Relaxed structures: Cd3Hg3Se2Te4

In Cd3Hg3Se2Te4, every Hg atom was replaced by Zn or Pb. Each began in the structure of Cd3Hg3Se2Te4, and the atoms and the lattice relaxed within its symmetry.

Cd3Pb3Se2Te4 (P3m1), held on the lattice of Cd3Hg3Se2Te4, relaxed in PBE (VASP):
{"group": "P3m1", "cell": {"a": 4.605, "c": 22.499}, "sites": [["Cd", "1a", 0, 0, 0.7891], ["Cd", "1b", "1/3", "2/3", 0.544], ["Cd", "1c", "2/3", "1/3", 0.168], ["Pb", "1a", 0, 0, 0.3508], ["Pb", "1b", "1/3", "2/3", 0.9757], ["Pb", "1c", "2/3", "1/3", 0.6986], ["Se", "1a", 0, 0, 0.6654], ["Se", "1c", "2/3", "1/3", 0.5652], ["Te", "1a", 0, 0, 0.205], ["Te", "1b", "1/3", "2/3", 0.4162], ["Te", "1b", "1/3", "2/3", 0.8305], ["Te", "1c", "2/3", "1/3", 0.0413]]}
